Computed properties of Co2Pt3Ni3 (Pmmm)

This crystal was modelled from Fe2Pt3Ni3 (Pmmm; itself made from Ni3Fe by substitution) by replacing Fe by Co.

Quantum ESPRESSO relaxed the cell in PBEsol, with GBRV 1.5 ultrasoft PBEsol pseudopotentials, cutoffs of 45 Ry for the orbitals and 360 Ry for the density, and Gaussian smearing of 0.1 eV. A copy was also relaxed with the machine-learned potential MACE-MPA-0.

Computing times, on virtual CPUs of a shared server
Method | k-points | One run
PBEsol (Quantum ESPRESSO) | 10×9×5 | 3 min on 16 CPUs
MACE-MPA-0 | n/a | under 1 s on 1 CPU
One run is the wall time to compute the 8-atom cell from scratch, at fixed geometry with those k-points, plus any analysis of its bands, orbitals and charges, which differs between methods.

The density of states is a broadened average over interpolated bands, and can be 20% or more from the value at the Fermi level itself. The spins were started parallel, and another order may lie lower.

The crystal is orthorhombic (Pmmm). Its primitive cell in extended XYZ format, in Å:
8
Lattice="3.603 0 0 0 3.699 0 0 0 7.382" pbc="T T T"
Co 0 0 5.604
Co 0 0 1.778
Ni 1.801 0 0
Ni 0 1.849 0
Ni 0 1.849 3.691
Pt 1.801 1.849 5.614
Pt 1.801 1.849 1.768
Pt 1.801 0 3.691

At 0 K, MACE-MPA-0 finds no imaginary vibration in a supercell of 32 atoms.

Formation energy (eV/atom): PBEsol gives −0.058, MACE-MPA-0 gives −0.061
Spin moment per atom (μB): PBEsol gives 0.90
Volume per atom (Å³): PBEsol gives 12.30, MACE-MPA-0 gives 12.94
Bulk modulus (GPa): MACE-MPA-0 gives 222
Density of states at E_F (states/eV per atom): PBEsol gives 1.36

It has no band gap in PBEsol, and the states at the Fermi level are mainly Co d and Ni d.